W2Mo4NbCrC8 (Cm)

This crystal was modelled from WMo2CrC4 (Amm2; itself made from MoC by substitution) by rearranging the Mo and W atoms into a pattern of space group Imm2, then replacing 50% of the Cr by Nb in an ordered pattern.

VASP relaxed the cell in r2SCAN, with PBE PAW potentials (C, Cr, Nb_sv, Mo_sv, W_sv), a 520 eV cutoff, Gaussian smearing of 0.1 eV. A copy was also relaxed with the machine-learned potential MACE-MPA-0.

Computing times, on virtual CPUs of a shared Intel Xeon server
Method | k-points | One run
r2SCAN (VASP) | 6×6×6 | not given
r2SCAN (GPAW) | 6×6×6 | 8 min on 8 CPUs
OFR2 (VASP) | 6×6×6 | not given
MACE-MPA-0 | n/a | under 1 s on 1 CPU
One run is the wall time to compute the 16-atom cell from scratch, at fixed geometry with those k-points, plus any analysis of its bands, orbitals and charges, which differs between methods.

The properties listed below are for a state with no moment on Cr. The formation energy's elemental references include diamond-cubic C. The density of states is a broadened average over interpolated bands, and can be 20% or more from the value at the Fermi level itself.

The crystal is monoclinic (Cm). Its primitive cell in fractional coordinates:
a, b, c = 5.623, 5.817, 6.466 Å; α, β, γ = 116.75°, 64.23°, 90°
C 0.0766 0.6687 0.3379
C 0.0896 0.1642 0.329
C 0.8355 0.6724 0.8325
C 0.8339 0.1603 0.8328
C 0.5855 0.6687 0.3379
C 0.5814 0.1642 0.329
C 0.332 0.6724 0.8325
C 0.3333 0.1603 0.8328
Nb 0.5004 0.5007 0.9991
Cr 0.4993 0.0009 0.0013
Mo 0.001 0.9994 0.9979
Mo 0.9999 0.4998 0.0003
Mo 0.2495 0.0008 0.5009
Mo 0.749 0.5021 0.5021
W 0.2504 0.4988 0.4993
W 0.7494 0.9995 0.5013

Formation energy (eV/atom): r2SCAN gives −0.153, MACE-MPA-0 gives −0.079
Volume per atom (Å³): r2SCAN gives 10.31, MACE-MPA-0 gives 10.28
Bulk modulus (GPa): MACE-MPA-0 gives 382
Density of states within 0.4 eV of E_F (states/eV per atom): r2SCAN gives 0.31

It has no band gap in r2SCAN.

At 0 K, MACE-MPA-0 finds no imaginary vibration at the zone centre. Its r2SCAN energy of mixing from WMo2CrC4 and WMo2NbC4 in the Imm2 structure is +4 meV/atom.